Mg2HfPb (P4/mmm)

Mg2HfPb was derived from Mg2HfIn (P4/mmm) by replacing In by Pb.

We optimised the atoms and lattice with plane-wave r2SCAN in our DFT code, keeping the symmetry. For comparison we relaxed it with the hybrid HSE06 (our DFT code), the machine-learned potential MACE-MPA-0 and SCAN+rVV10 (VASP).

Computing times, on virtual CPUs of a shared AMD EPYC server
Method | k-points | One run
r2SCAN (our DFT code) | 9×9×9 | 37 s on 1 CPU
r2SCAN (GPAW) | 9×9×9 | not given
MS2 (GPAW) | 9×9×9 | not given
SCAN+rVV10 (VASP) | 9×9×9 | not given
HSE06 (our DFT code) | 7×7×7 | 43 s on 4 CPUs
HSEsol (our DFT code) | 7×7×7 | 53 s on 2 CPUs
MACE-MPA-0 | n/a | under 1 s on 1 CPU
One run is the wall time to compute the 4-atom cell from scratch, at fixed geometry with those k-points, plus any analysis of its bands, orbitals and charges, which differs between methods.

The Fermi velocity is from interpolated bands, which at times puts it 10 to 20% too low. HSE06 tends to make a metal's bands too wide and its moments too large, so a GGA is often nearer to measurement. SCAN+rVV10 is the meta-GGA SCAN with nonlocal correlation for dispersion forces. The density of states is a broadened average over interpolated bands, and can be 20% or more from the value at the Fermi level itself.

The crystal is tetragonal, P4/mmm (No. 123), with a = 4.392 Å, c = 4.498 Å. Its sites are Mg 2e (0, 1/2, 1/2); Pb 1c (1/2, 1/2, 0); Hf 1a (0, 0, 0).

Formation energy (eV/atom): r2SCAN gives −0.036, HSE06 gives −0.029, MACE-MPA-0 gives 0.012, SCAN+rVV10 gives −0.111
Volume per atom (Å³): r2SCAN gives 21.69, HSE06 gives 21.74, MACE-MPA-0 gives 22.12, SCAN+rVV10 gives 21.07
Bulk modulus (GPa): HSE06 gives 68, MACE-MPA-0 gives 63
Density of states at E_F (states/eV per atom): r2SCAN gives 0.41, HSE06 gives 0.35, SCAN+rVV10 gives 0.42
Shear modulus (GPa): HSE06 gives 44, MACE-MPA-0 gives 34
Debye temperature from elasticity (K): HSE06 gives 272, MACE-MPA-0 gives 242
Highest phonon at Γ (cm⁻¹): HSE06 gives 262, MACE-MPA-0 gives 243
Mean Fermi velocity (10⁵ m/s): r2SCAN gives 6.5, HSE06 gives 7.3, SCAN+rVV10 gives 6.4

It has no band gap in r2SCAN, and the states at the Fermi level are mainly Hf d. It has none in HSE06 or HSEsol either.

At 0 K, HSE06 finds no imaginary vibration at the zone centre.